Relaxed structures: Sb2AsS2

In Sb2AsS2, one As atom in 6 was replaced by Be, B or W. All runs used one cell of 30 atoms, in which the atoms and the lattice relaxed.

Sb2AsS2 (C2/m), relaxed in r2SCAN+D3(BJ)-ATM+SOC (our DFT code):
{"group": "C2/m", "cell": {"a": 10.917, "b": 3.948, "c": 12.592, "beta": 114.65}, "sites": [["As", "4i", 0.1165, 0, 0.5121], ["S", "4i", 0.034, 0.5, 0.7373], ["S", "4i", 0.1751, 0.5, 0.0739], ["Sb", "4i", 0.0905, 0, 0.8989], ["Sb", "4i", 0.2189, 0.5, 0.6698]]}

Sb2AsS2 (C2/m), relaxed in LDA (SIESTA):
{"group": "C2/m", "cell": {"a": 10.624, "b": 3.976, "c": 12.041, "beta": 114.5}, "sites": [["As", "4i", 0.1194, 0, 0.5077], ["S", "4i", 0.0223, 0.5, 0.7303], ["S", "4i", 0.1744, 0.5, 0.0825], ["Sb", "4i", 0.0823, 0, 0.8984], ["Sb", "4i", 0.229, 0.5, 0.6735]]}

Be substituting for As in Sb2AsS2 (C2/m), 1 in 6, relaxed in r2SCAN+D3(BJ) (our DFT code):
30
Lattice="-5.4065 -5.9384 0.1163 -5.4065 5.9384 0.1163 -5.2125 0 -11.2105" pbc="T T T"
S -6.733 -1.968 -10.278
S -6.733 1.968 -10.278
S -12.102 0 -10.148
Sb -9.152 -2.014 -10.019
Sb -9.152 2.014 -10.019
Sb -14.508 0 -9.832
S -8.935 0 -8.151
S -8.885 -3.999 -8.114
S -8.885 3.999 -8.114
Sb -6.579 0 -7.497
Sb -11.88 -1.975 -7.328
Sb -11.88 1.975 -7.328
As -6.769 -1.971 -5.653
As -6.769 1.971 -5.653
As -12.123 0 -5.584
As -9.181 -2.012 -5.42
As -9.181 2.012 -5.42
Be -3.301 0 -4.956
Sb -4.161 -1.962 -3.789
Sb -4.161 1.962 -3.789
Sb -9.664 0 -3.724
S -7.197 -3.951 -2.781
S -7.211 0 -2.819
S -7.197 3.951 -2.781
Sb -1.526 0 -1.051
Sb -6.939 -1.964 -1.05
Sb -6.939 1.964 -1.05
S -3.949 0 -0.757
S -9.345 -1.975 -0.641
S -9.345 1.975 -0.641

Be substituting for As in Sb2AsS2 (C2/m), 1 in 6, relaxed in rVV10 (our DFT code):
30
Lattice="-5.4855 -6.0535 0.0949 -5.4855 6.0535 0.0949 -5.3377 0 -11.42" pbc="T T T"
S -6.85 -2.02 -10.477
S -6.85 2.02 -10.477
S -12.304 0 -10.378
Sb -9.315 -2.05 -10.201
Sb -9.315 2.05 -10.201
Sb -14.761 0 -10.057
S -9.088 -4.074 -8.272
S -9.115 0 -8.301
S -9.088 4.074 -8.272
Sb -6.692 0 -7.665
Sb -12.102 -2.009 -7.524
Sb -12.102 2.009 -7.524
As -6.88 -2.012 -5.774
As -6.88 2.012 -5.774
As -12.332 0 -5.72
As -9.357 -2.06 -5.547
As -9.357 2.06 -5.547
Be -3.358 0 -5.025
Sb -4.245 -1.989 -3.824
Sb -9.809 0 -3.788
Sb -4.245 1.989 -3.824
S -7.283 -4.037 -2.895
S -7.297 0 -2.935
S -7.283 4.037 -2.895
Sb -7.055 -2.002 -1.114
Sb -1.561 0 -1.112
Sb -7.055 2.002 -1.114
S -4.029 0 -0.795
S -9.511 -2.012 -0.71
S -9.511 2.012 -0.71

Be substituting for As in Sb2AsS2 (C2/m), 1 in 6, relaxed in r2SCAN+D3(BJ)-ATM+SOC (our DFT code):
30
Lattice="-5.426 -5.945 0.1157 -5.426 5.945 0.1157 -5.2337 0 -11.2626" pbc="T T T"
S -6.764 -1.965 -10.332
S -6.764 1.965 -10.332
S -12.149 0 -10.192
Sb -9.183 -2.014 -10.07
Sb -9.183 2.014 -10.07
Sb -14.551 0 -9.879
S -8.919 -4 -8.159
S -8.97 0 -8.195
S -8.919 4 -8.159
Sb -6.615 0 -7.529
Sb -11.939 -1.976 -7.363
Sb -11.939 1.976 -7.363
As -6.797 -1.975 -5.684
As -6.797 1.975 -5.684
As -12.169 0 -5.615
As -9.209 -2.011 -5.447
As -9.209 2.011 -5.447
Be -3.307 0 -4.976
Sb -4.163 -1.967 -3.813
Sb -4.163 1.967 -3.813
Sb -9.681 0 -3.744
S -7.226 -3.95 -2.788
S -7.241 0 -2.828
S -7.226 3.95 -2.788
Sb -6.974 -1.97 -1.055
Sb -6.974 1.97 -1.055
Sb -1.539 0 -1.046
S -3.962 0 -0.757
S -9.377 -1.977 -0.64
S -9.377 1.977 -0.64

B substituting for As in Sb2AsS2 (C2/m), 1 in 6, relaxed in r2SCAN+D3(BJ) (our DFT code):
30
Lattice="-5.4037 -5.8947 0.045 -5.4037 5.8947 0.045 -5.359 0 -11.3834" pbc="T T T"
S -6.873 -1.993 -10.496
S -12.269 0 -10.478
S -6.873 1.993 -10.496
Sb -9.291 -1.983 -10.209
Sb -14.68 0 -10.153
Sb -9.291 1.983 -10.209
S -9.043 0 -8.351
S -9.045 -3.939 -8.327
S -9.045 3.939 -8.327
Sb -6.672 0 -7.716
Sb -12.063 -1.961 -7.564
Sb -12.063 1.961 -7.564
As -6.847 -1.929 -5.849
As -12.396 0 -5.788
As -6.847 1.929 -5.849
As -9.253 -1.969 -5.533
As -9.253 1.969 -5.533
B -3.334 0 -4.978
Sb -4.14 -1.862 -3.87
Sb -4.14 1.862 -3.87
Sb -9.552 0 -3.716
S -7.187 0 -2.953
S -7.182 -3.929 -2.923
S -7.182 3.929 -2.923
Sb -1.521 0 -1.158
Sb -6.924 -1.969 -1.117
Sb -6.924 1.969 -1.117
S -9.339 -1.963 -0.768
S -3.928 0 -0.795
S -9.339 1.963 -0.768

B substituting for As in Sb2AsS2 (C2/m), 1 in 6, relaxed in rVV10 (our DFT code):
30
Lattice="-5.4608 -6.032 0.0346 -5.4608 6.032 0.0346 -5.4392 0 -11.5552" pbc="T T T"
S -6.935 -2.042 -10.645
S -12.386 0 -10.64
S -6.935 2.042 -10.645
Sb -9.401 -2.029 -10.355
Sb -9.401 2.029 -10.355
Sb -14.84 0 -10.316
S -9.18 0 -8.459
S -9.192 -4.03 -8.44
S -9.192 4.03 -8.44
Sb -6.746 0 -7.849
Sb -12.206 -2.007 -7.706
Sb -12.206 2.007 -7.706
As -6.917 -1.975 -5.938
As -12.538 0 -5.879
As -6.917 1.975 -5.938
As -9.385 -2.022 -5.639
As -9.385 2.022 -5.639
B -3.388 0 -5.042
Sb -4.199 -1.889 -3.923
Sb -4.199 1.889 -3.923
Sb -9.679 0 -3.778
S -7.229 -4.021 -3.004
S -7.246 0 -3.044
S -7.229 4.021 -3.004
Sb -7.005 -2.016 -1.176
Sb -1.542 0 -1.187
Sb -7.005 2.016 -1.176
S -9.466 -2.011 -0.811
S -3.996 0 -0.823
S -9.466 2.011 -0.811

B substituting for As in Sb2AsS2 (C2/m), 1 in 6, relaxed in r2SCAN+D3(BJ)-ATM+SOC (our DFT code):
30
Lattice="-5.4279 -5.8982 0.035 -5.4279 5.8982 0.035 -5.4048 0 -11.4456" pbc="T T T"
S -6.929 -1.992 -10.567
S -12.349 0 -10.557
S -6.929 1.992 -10.567
Sb -9.346 -1.982 -10.271
Sb -9.346 1.982 -10.271
Sb -14.758 0 -10.229
S -9.1 -3.938 -8.386
S -9.098 0 -8.409
S -9.1 3.938 -8.386
Sb -6.727 0 -7.763
Sb -12.146 -1.965 -7.626
Sb -12.146 1.965 -7.626
As -6.896 -1.931 -5.895
As -12.468 0 -5.85
As -6.896 1.931 -5.895
As -9.302 -1.97 -5.569
As -9.302 1.97 -5.569
B -3.346 0 -5.001
Sb -4.15 -1.863 -3.891
Sb -4.15 1.863 -3.891
Sb -9.589 0 -3.747
S -7.226 0 -2.978
S -7.222 -3.93 -2.948
S -7.222 3.93 -2.948
Sb -1.538 0 -1.164
Sb -6.965 -1.971 -1.136
Sb -6.965 1.971 -1.136
S -9.378 -1.963 -0.78
S -3.944 0 -0.799
S -9.378 1.963 -0.78

W substituting for As in Sb2AsS2 (C2/m), 1 in 6, relaxed in r2SCAN+D3(BJ) (our DFT code):
30
Lattice="-5.3315 -5.8824 0.1191 -5.3315 5.8824 0.1191 -5.1335 0 -11.2711" pbc="T T T"
S -11.736 0 -10.268
S -6.585 -2.018 -9.978
Sb -9.047 -1.927 -10.037
Sb -9.047 1.927 -10.037
S -6.585 2.018 -9.978
Sb -14.062 0 -9.613
Sb -6.315 0 -8.434
S -8.708 0 -8.101
S -8.692 -4.21 -7.767
S -8.692 4.21 -7.767
Sb -11.286 -1.834 -7.045
Sb -11.286 1.834 -7.045
W -4.426 0 -6.366
As -6.394 -1.755 -5.878
As -6.394 1.755 -5.878
As -12.307 0 -5.377
As -9.039 -1.901 -5.299
As -9.039 1.901 -5.299
Sb -4.405 -1.737 -4.116
Sb -4.405 1.737 -4.116
Sb -9.916 0 -3.687
S -7.128 -3.982 -2.763
S -7.223 0 -2.754
S -7.128 3.982 -2.763
Sb -1.366 0 -1.329
Sb -6.801 -1.914 -1.137
Sb -6.801 1.914 -1.137
S -3.82 -3.842 -0.599
S -3.826 0 -0.567
S -3.82 3.842 -0.599

W substituting for As in Sb2AsS2 (C2/m), 1 in 6, relaxed in rVV10 (our DFT code):
30
Lattice="-5.471 -6.0378 0.0668 -5.471 6.0378 0.0668 -5.3805 0 -11.366" pbc="T T T"
S -12.218 0 -10.459
S -6.949 -2.14 -10.335
S -6.949 2.14 -10.335
Sb -9.413 -2.004 -10.236
Sb -9.413 2.004 -10.236
Sb -14.6 0 -9.749
S -9.181 0 -8.288
Sb -6.641 0 -8.26
S -8.999 -4.348 -7.812
S -8.999 4.348 -7.812
Sb -11.562 -1.879 -7.178
Sb -11.562 1.879 -7.178
W -4.399 0 -6.255
As -6.567 -1.742 -6.023
As -6.567 1.742 -6.023
As -12.679 0 -5.48
As -9.276 -1.948 -5.395
As -9.276 1.948 -5.395
Sb -4.369 -1.814 -4.021
Sb -4.369 1.814 -4.021
Sb -9.903 0 -3.621
S -7.337 -4.111 -2.93
S -7.408 0 -2.905
S -7.337 4.111 -2.93
Sb -1.52 0 -1.278
Sb -7.104 -2.006 -1.136
Sb -7.104 2.006 -1.136
S -4.074 -4.016 -0.738
S -4.043 0 -0.714
S -4.074 4.016 -0.738

W substituting for As in Sb2AsS2 (C2/m), 1 in 6, relaxed in r2SCAN+D3(BJ)-ATM+SOC (our DFT code):
30
Lattice="-5.3464 -5.8921 0.1187 -5.3464 5.8921 0.1187 -5.1502 0 -11.3406" pbc="T T T"
S -11.775 0 -10.332
Sb -9.061 -1.926 -10.11
Sb -9.061 1.926 -10.11
S -6.599 -2.015 -10.035
S -6.599 2.015 -10.035
Sb -14.094 0 -9.653
Sb -6.341 0 -8.485
S -8.73 0 -8.157
S -8.721 -4.221 -7.809
S -8.721 4.221 -7.809
Sb -11.31 -1.838 -7.082
Sb -11.31 1.838 -7.082
W -4.443 0 -6.417
As -6.419 -1.755 -5.918
As -6.419 1.755 -5.918
As -12.332 0 -5.417
As -9.07 -1.905 -5.335
As -9.07 1.905 -5.335
Sb -4.432 -1.736 -4.161
Sb -4.432 1.736 -4.161
Sb -9.965 0 -3.732
S -7.154 -3.99 -2.773
S -7.241 0 -2.761
S -7.154 3.99 -2.773
Sb -1.368 0 -1.347
Sb -6.827 -1.915 -1.143
Sb -6.827 1.915 -1.143
S -3.825 -3.838 -0.594
S -3.828 0 -0.564
S -3.825 3.838 -0.594

W substituting for As in Sb2AsS2 (C2/m), 1 in 6, relaxed in LDA (SIESTA):
30
Lattice="-5.2898 -5.889 0.0791 -5.2898 5.889 0.0791 -5.167 0 -10.7808" pbc="T T T"
S -11.694 0 -9.837
S -6.644 -2.101 -9.702
S -6.644 2.101 -9.702
Sb -9.179 -1.97 -9.584
Sb -9.179 1.97 -9.584
Sb -14.171 0 -9.43
Sb -6.349 0 -7.956
S -8.886 0 -7.747
S -8.75 -4.204 -7.407
S -8.75 4.204 -7.407
Sb -11.334 -1.839 -6.901
Sb -11.334 1.839 -6.901
W -4.345 0 -5.954
As -6.379 -1.764 -5.596
As -6.379 1.764 -5.596
As -8.969 -1.915 -5.171
As -8.969 1.915 -5.171
As -12.298 0 -5.149
Sb -4.205 -1.783 -3.746
Sb -4.205 1.783 -3.746
Sb -9.571 0 -3.397
S -6.961 -4.006 -2.806
S -7.035 0 -2.812
S -6.961 4.006 -2.806
Sb -6.684 -1.96 -1.094
Sb -1.376 0 -1.1
Sb -6.684 1.96 -1.094
S -3.912 0 -0.665
S -9.176 -1.921 -0.64
S -9.176 1.921 -0.64
